Magnetic moments of Hf8Ti2FeGe7 (P-31m)

The starting structure is that of Hf10CuSn7 (P-31m), with Cu replaced by Fe, the Hf on one of its sites replaced by Ti, and Sn replaced by Ge.

VASP relaxed the atoms and the lattice in PBE, with PBE PAW potentials (Ti_pv, Fe_pv, Ge_d, Hf_pv), a 520 eV cutoff, Gaussian smearing of 0.1 eV and 4×4×5 k-points along the computed cell's own vectors. The spins are collinear and spin–orbit coupling is left out, so no moment has an orbital part. An atom's moment is the part within a sphere round it, so the atoms' moments needn't add up to the cell's. In a test, such moments on V to Ni lay typically 0.2 to 0.4 μB from measured ordered moments.

Computing times, on virtual CPUs of a shared server
Method | k-points | Work | Runs | Total CPU time
PBE (VASP) | 4×4×5 | 1 cell of 18 atoms, relaxed | 2 | 77 min
A total includes any relaxation, mostly from another method's geometry, and further runs for band edges, spin states, other properties or references, whose cells and meshes can differ.

The PBE formation energy is against the pure elements, each relaxed by the same method, and has no fitted corrections. In a test on known compounds, such values lay typically 0.05 eV per atom from measured enthalpies, and over 0.18 in one case of ten. It doesn't show whether the crystal is stable against other compounds.

Property | Method and value
Net spin moment of the 18-atom cell | PBE gives 1.70 μB
Formation energy | PBE gives −0.609 eV/atom
Volume | PBE gives 17.84 Å³ per atom

In PBE the state given has parallel spins, and no gap or one of under 0.1 eV. Its spins started with sizes of 3 μB on Fe. The crystal was relaxed from a start with parallel spins. No other order was tried, so the true one is left open. The relaxation kept the symmetry of the atoms and their starting spins. Any distortions of under 0.02 Å were then averaged out.

The crystal is trigonal (P-31m). Its 18-atom cell in POSCAR format:
Hf8Ti2FeGe7
1.0
8.1718 0 0
-4.0859 7.077 0
0 0 5.5541
Ti Fe Ge Hf
2 1 7 8
Direct
0.6667 0.3333 0
0.3333 0.6667 0
0 0 0.5
0 0.3912 0.24
0.6088 0.6088 0.24
0.3912 0 0.24
0 0.6088 0.76
0.3912 0.3912 0.76
0.6088 0 0.76
0 0 0
0.3333 0.6667 0.5
0.6667 0.3333 0.5
0 0.7307 0.2586
0.2693 0.2693 0.2586
0.7307 0 0.2586
0 0.2693 0.7414
0.7307 0.7307 0.7414
0.2693 0 0.7414

Spin moments in μB, in the same order of atoms:
PBE: 0.07 0.07 1.47 0.02 0.02 0.02 0.02 0.02 0.02 0.01 0.01 0.01 −0.03 −0.03 −0.03 −0.03 −0.03 −0.03